Crystal record: VPt2Ge (I4/mmm)

VPt2Ge was built from VNi2Ge (I4/mmm) by replacing Ni by Pt.

How was it computed?
VASP relaxed the cell in PBEsol, with PBE PAW potentials (V_sv, Ge_d, Pt), a 500 eV cutoff, Gaussian smearing of 0.1 eV. That geometry also served for r2SCAN (GPAW). A copy was also relaxed with the machine-learned potential PET-OMat-S.

Computing times, on virtual CPUs of a shared Intel Xeon server
Method | k-points | One run
PBEsol (VASP) | 14×14×14 | not given
r2SCAN (GPAW) | 14×14×14 | 8.3 min on 8 CPUs
OFR2 (VASP) | 14×14×14 | not given
PET-OMat-S | n/a | under 1 s on 1 CPU
PBEsol+DMFT (w2dynamics) | 16×16×16 | not given
One run is the wall time to compute the 4-atom cell from scratch, at fixed geometry with those k-points, plus any analysis of its bands, orbitals and charges, which differs between methods. DMFT's k-points and times are for primitive cells, which can have fewer atoms, and one run covers its bands and all the iterations of its loop.

A machine-learned potential finds that this structure, once disturbed, distorts and gains at least 44 meV per atom. The Fermi velocity is from interpolated bands, which at times puts it 10 to 20% too low. The density of states is a broadened average over interpolated bands, and can be 20% or more from the value at the Fermi level itself. Bulk VPt2Ge was computed with parallel spins. At its relaxed geometry under PBEsol, the lower of two antiparallel starts ends about 30 meV per magnetic atom lower, so the moment, gap and stability given are not the ground state's.

Where are the atoms?
The crystal is tetragonal (I4/mmm). Its primitive cell in POSCAR format:
VPt2Ge
1.0
-1.9127 1.9127 3.9521
1.9127 -1.9127 3.9521
1.9127 1.9127 -3.9521
V Pt Ge
1 2 1
Direct
0 0 0
0.75 0.25 0.5
0.25 0.75 0.5
0.5 0.5 0

What does the calculation predict?
Property | Method and value
Formation energy (eV/atom) | PBEsol gives −0.366, PET-OMat-S gives −0.347
Spin moment per atom (μB) | PBEsol gives 0.30, r2SCAN gives 0.37
Volume per atom (Å³) | PBEsol gives 14.46, PET-OMat-S gives 15.04
Density of states at E_F (states/eV per atom) | PBEsol gives 0.71, r2SCAN gives 0.57
Mean Fermi velocity (10⁵ m/s) | PBEsol gives 4.0, r2SCAN gives 4.3

It has no band gap in PBEsol, and the states at the Fermi level are mainly V d and Pt d. Dynamical mean-field theory (PBEsol+DMFT in w2dynamics; U = 4.9 eV and J = 0.64 eV on V d) describes the paramagnet at 600 K. Such results depend on U and J. The paramagnet is a bad metal, in which d electrons of V scatter too strongly to form quasiparticles, so it has no mass enhancement. It has unscreened d moments of up to 1.4 μB.

What is known of its stability?
At 0 K, PET-OMat-S finds it unstable against strain.